Orthorhombic Ti6WAl5 from first principles

The starting structure is a calculated one from the Alexandria database (agm006067581).

Method
The geometry is from r2SCAN (VASP, 450 eV cutoff) under symmetry constraints. Single-point runs followed with vdW-DF2 (VASP). Values from PBEsol (GPAW) and the machine-learned potential SevenNet-0 follow a separate relaxation.

Computing times, on virtual CPUs of a shared Intel Xeon server
Method | k-points | One run
r2SCAN (VASP) | 9×9×4 | not given
r2SCAN (GPAW) | 9×9×4 | 9.5 min on 8 CPUs
PBEsol (GPAW) | 9×9×4 | 3.1 min on 8 CPUs
vdW-DF2 (VASP) | 9×9×4 | not given
SevenNet-0 | n/a | under 1 s on 1 CPU
One run is the wall time to compute the 12-atom cell from scratch, at fixed geometry with those k-points, plus any analysis of its bands, orbitals and charges, which differs between methods.

vdW-DF2 is the second nonlocal van der Waals functional, made for molecules. The density of states is a broadened average over interpolated bands, and can be 20% or more from the value at the Fermi level itself.

Properties
Formation energy (eV/atom): r2SCAN gives −0.364, PBEsol gives −0.334, SevenNet-0 gives −0.418
Volume per atom (Å³): r2SCAN gives 16.07, PBEsol gives 15.80, SevenNet-0 gives 16.25
Bulk modulus (GPa): SevenNet-0 gives 125
Density of states within 0.4 eV of E_F (states/eV per atom): r2SCAN gives 0.77, PBEsol gives 0.84, vdW-DF2 gives 0.84

It has no band gap in r2SCAN, and the states at the Fermi level are mainly Ti d. The force field EAM disagrees on the bulk modulus, giving 66 GPa.

Stability
At 0 K, SevenNet-0 finds no imaginary vibration in a supercell of 48 atoms.

Structure
data_Ti6WAl5
_symmetry_space_group_name_H-M 'Cmmm'
_symmetry_Int_Tables_number 65
_cell_length_a 4.106
_cell_length_b 12.505
_cell_length_c 7.513
_cell_angle_alpha 90
_cell_angle_beta 90
_cell_angle_gamma 90
loop_
_atom_site_label
_atom_site_fract_x
_atom_site_fract_y
_atom_site_fract_z
Al1 0 0.5 0.5
Al2 0 0.164 0
Al3 0 0.1671 0.5
Ti1 0 0 0.2397
Ti2 0 0.3334 0.2451
W1 0 0.5 0